Relaxed structures: Ba2PbO4

The amount of Cl in Ba2PbO4 was varied, by putting it in place of one O atom (next to 2 Pb) in cells of 35, 14 and 7 atoms. In each cell the atoms and the lattice relaxed.

Ba2PbO4 (I4/mmm), relaxed in PBEsol (VASP):
{"group": "I4/mmm", "cell": {"a": 4.323, "c": 13.256}, "sites": [["Ba", "4e", 0, 0, 0.356], ["O", "4c", 0, 0.5, 0], ["O", "4e", 0, 0, 0.163], ["Pb", "2a", 0, 0, 0]]}

Cl substituting for O (next to 2 Pb) in Ba2PbO4 (I4/mmm), 5% Cl, relaxed in PBEsol (VASP):
{"group": "C2/m", "cell": {"a": 13.832, "b": 13.307, "c": 9.791, "beta": 133.68}, "sites": [["Ba", "4h", 0, 0.3563, 0.5], ["Ba", "8j", 0.1098, 0.1464, 0.8866], ["Ba", "8j", 0.2005, 0.3535, 0.3003], ["Cl", "2a", 0, 0, 0], ["O", "2b", 0, 0.5, 0], ["O", "4h", 0, 0.1659, 0.5], ["O", "4i", 0.0817, 0.5, 0.3759], ["O", "4i", 0.1003, 0, 0.3988], ["O", "4i", 0.1982, 0, 0.7904], ["O", "4i", 0.2063, 0.5, 0.809], ["O", "8j", 0.119, 0.3344, 0.9259], ["O", "8j", 0.2295, 0.1633, 0.3433], ["Pb", "2c", 0, 0, 0.5], ["Pb", "4i", 0.1074, 0.5, 0.9125], ["Pb", "4i", 0.2285, 0, 0.3419]]}

Cl substituting for O (next to 2 Pb) in Ba2PbO4 (I4/mmm), 12.5% Cl, relaxed in PBEsol (VASP):
{"group": "C2/m", "cell": {"a": 6.608, "b": 13.318, "c": 6.563, "beta": 95.39}, "sites": [["Ba", "8j", 0.2173, 0.1496, 0.7197], ["Cl", "2b", 0, 0.5, 0], ["O", "2a", 0, 0, 0], ["O", "2c", 0, 0, 0.5], ["O", "2d", 0, 0.5, 0.5], ["O", "8j", 0.1888, 0.1675, 0.3013], ["Pb", "4i", 0.2233, 0, 0.2751]]}

Cl substituting for O (next to 2 Pb) in Ba2PbO4 (I4/mmm), 25% Cl, relaxed in PBEsol (VASP):
7
Lattice="-4.4503 0 0 0 5.1844 0 2.2251 -2.5922 -6.8892" pbc="T T T"
Ba 0 0 -4.724
O -2.225 2.592 -4.536
O 0 0 -2.354
Ba -2.225 2.592 -2.165
O -2.225 0 0
Pb 0 0 0
Cl 0 2.592 0
